Hf4CdC3 (P63/mmc)

Hf4CdC3 was modelled from Ti4GaC3 (P63/mmc) by replacing Ga by Cd, then replacing Ti by Hf.

How was it computed?
The geometry is from r2SCAN (VASP, 520 eV cutoff) under symmetry constraints. Values from PBEsol (VASP) and the machine-learned potential PET-OMAD-S follow a separate relaxation.

Computing times, on virtual CPUs of a shared AMD EPYC server
Method | k-points | One run
r2SCAN (VASP) | 13×13×2 | not given
r2SCAN (GPAW) | 13×13×2 | 9.7 min on 8 CPUs
PBEsol (VASP) | 13×13×2 | not given
PET-OMAD-S | n/a | under 1 s on 1 CPU
One run is the wall time to compute the 16-atom cell from scratch, at fixed geometry with those k-points, plus any analysis of its bands, orbitals and charges, which differs between methods.

The formation energy's elemental references include diamond-cubic C. The density of states is a broadened average over interpolated bands, and can be 20% or more from the value at the Fermi level itself.

Where are the atoms?
{"space_group": "P63/mmc (No. 194)", "abc_angstrom": [3.291, 3.291, 25.575], "angles": [90, 90, 120], "sites": [["C", "2a", 0, 0, 0], ["C", "4f", 0.6667, 0.3333, 0.1068], ["Hf", "4e", 0, 0, 0.1516], ["Hf", "4f", 0.3333, 0.6667, 0.0504], ["Cd", "2c", 0.3333, 0.6667, 0.25]]}

What does the calculation predict?
Formation energy (eV/atom): r2SCAN gives −0.957, PBEsol gives −0.849, PET-OMAD-S gives −0.824
Volume per atom (Å³): r2SCAN gives 14.99, PBEsol gives 14.70, PET-OMAD-S gives 14.75
Bulk modulus (GPa): PET-OMAD-S gives 143
Density of states within 0.4 eV of E_F (states/eV per atom): r2SCAN gives 0.25, PBEsol gives 0.30

It has no band gap in r2SCAN, and the states at the Fermi level are mainly Hf d.

What is known of its stability?
At 0 K, PET-OMAD-S finds no imaginary vibration in a supercell of 64 atoms.